Relaxed structures: SrPdTe

In SrPdTe, every Sr atom was replaced by Ca or Ba. Each began in the structure of SrPdTe, and the atoms and the lattice relaxed within its symmetry.

SrPdTe (P-6m2), relaxed in AM05+SOC (VASP):
{"group": "P-6m2", "cell": {"a": 4.577, "c": 4.313}, "sites": [["Pd", "1d", "1/3", "2/3", 0.5], ["Sr", "1a", 0, 0, 0], ["Te", "1f", "2/3", "1/3", 0.5]]}

SrPdTe (P-6m2), relaxed in vdW-DF3-opt1 (Quantum ESPRESSO):
{"group": "P-6m2", "cell": {"a": 4.623, "c": 4.252}, "sites": [["Pd", "1d", "1/3", "2/3", 0.5], ["Sr", "1a", 0, 0, 0], ["Te", "1f", "2/3", "1/3", 0.5]]}

SrPdTe (P-6m2), relaxed in r2SCAN (our DFT code):
{"group": "P-6m2", "cell": {"a": 4.629, "c": 4.338}, "sites": [["Pd", "1d", "1/3", "2/3", 0.5], ["Sr", "1a", 0, 0, 0], ["Te", "1f", "2/3", "1/3", 0.5]]}

SrPdTe (P-6m2), relaxed in rev-vdW-DF2 (CP2K):
{"group": "P-6m2", "cell": {"a": 4.678, "c": 4.303}, "sites": [["Pd", "1d", "1/3", "2/3", 0.5], ["Sr", "1a", 0, 0, 0], ["Te", "1f", "2/3", "1/3", 0.5]]}

CaPdTe (P-6m2), relaxed in AM05+SOC (VASP):
{"group": "P-6m2", "cell": {"a": 4.501, "c": 4.072}, "sites": [["Ca", "1a", 0, 0, 0], ["Pd", "1d", "1/3", "2/3", 0.5], ["Te", "1f", "2/3", "1/3", 0.5]]}

CaPdTe (P-6m2), relaxed in vdW-DF3-opt1 (Quantum ESPRESSO):
{"group": "P-6m2", "cell": {"a": 4.549, "c": 4.027}, "sites": [["Ca", "1a", 0, 0, 0], ["Pd", "1d", "1/3", "2/3", 0.5], ["Te", "1f", "2/3", "1/3", 0.5]]}

CaPdTe (P-6m2), relaxed in r2SCAN (our DFT code):
{"group": "P-6m2", "cell": {"a": 4.548, "c": 4.107}, "sites": [["Ca", "1a", 0, 0, 0], ["Pd", "1d", "1/3", "2/3", 0.5], ["Te", "1f", "2/3", "1/3", 0.5]]}

CaPdTe (P-6m2), relaxed in rev-vdW-DF2 (CP2K):
{"group": "P-6m2", "cell": {"a": 4.599, "c": 4.084}, "sites": [["Ca", "1a", 0, 0, 0], ["Pd", "1d", "1/3", "2/3", 0.5], ["Te", "1f", "2/3", "1/3", 0.5]]}

BaPdTe (P-6m2), relaxed in AM05+SOC (VASP):
{"group": "P-6m2", "cell": {"a": 4.652, "c": 4.544}, "sites": [["Ba", "1a", 0, 0, 0], ["Pd", "1d", "1/3", "2/3", 0.5], ["Te", "1f", "2/3", "1/3", 0.5]]}

BaPdTe (P-6m2), relaxed in vdW-DF3-opt1 (Quantum ESPRESSO):
{"group": "P-6m2", "cell": {"a": 4.702, "c": 4.512}, "sites": [["Ba", "1a", 0, 0, 0], ["Pd", "1d", "1/3", "2/3", 0.5], ["Te", "1f", "2/3", "1/3", 0.5]]}

BaPdTe (P-6m2), relaxed in r2SCAN (our DFT code):
{"group": "P-6m2", "cell": {"a": 4.715, "c": 4.597}, "sites": [["Ba", "1a", 0, 0, 0], ["Pd", "1d", "1/3", "2/3", 0.5], ["Te", "1f", "2/3", "1/3", 0.5]]}

BaPdTe (P-6m2), relaxed in rev-vdW-DF2 (CP2K):
{"group": "P-6m2", "cell": {"a": 4.77, "c": 4.569}, "sites": [["Ba", "1a", 0, 0, 0], ["Pd", "1d", "1/3", "2/3", 0.5], ["Te", "1f", "2/3", "1/3", 0.5]]}

CaPdTe (P-6m2), held on the lattice of SrPdTe, relaxed in PBEsol (our DFT code):
{"group": "P-6m2", "cell": {"a": 4.573, "c": 4.286}, "sites": [["Ca", "1a", 0, 0, 0], ["Pd", "1d", "1/3", "2/3", 0.5], ["Te", "1f", "2/3", "1/3", 0.5]]}

CaPdTe (P-6m2), held on the lattice of SrPdTe, relaxed in AM05+SOC (VASP):
{"group": "P-6m2", "cell": {"a": 4.577, "c": 4.313}, "sites": [["Ca", "1a", 0, 0, 0], ["Pd", "1d", "1/3", "2/3", 0.5], ["Te", "1f", "2/3", "1/3", 0.5]]}

CaPdTe (P-6m2), held on the lattice of SrPdTe, relaxed in vdW-DF3-opt1 (Quantum ESPRESSO):
{"group": "P-6m2", "cell": {"a": 4.623, "c": 4.252}, "sites": [["Ca", "1a", 0, 0, 0], ["Pd", "1d", "1/3", "2/3", 0.5], ["Te", "1f", "2/3", "1/3", 0.5]]}

CaPdTe (P-6m2), held on the lattice of SrPdTe, relaxed in r2SCAN (our DFT code):
{"group": "P-6m2", "cell": {"a": 4.629, "c": 4.338}, "sites": [["Ca", "1a", 0, 0, 0], ["Pd", "1d", "1/3", "2/3", 0.5], ["Te", "1f", "2/3", "1/3", 0.5]]}

CaPdTe (P-6m2), held on the lattice of SrPdTe, relaxed in rev-vdW-DF2 (CP2K):
{"group": "P-6m2", "cell": {"a": 4.678, "c": 4.303}, "sites": [["Ca", "1a", 0, 0, 0], ["Pd", "1d", "1/3", "2/3", 0.5], ["Te", "1f", "2/3", "1/3", 0.5]]}
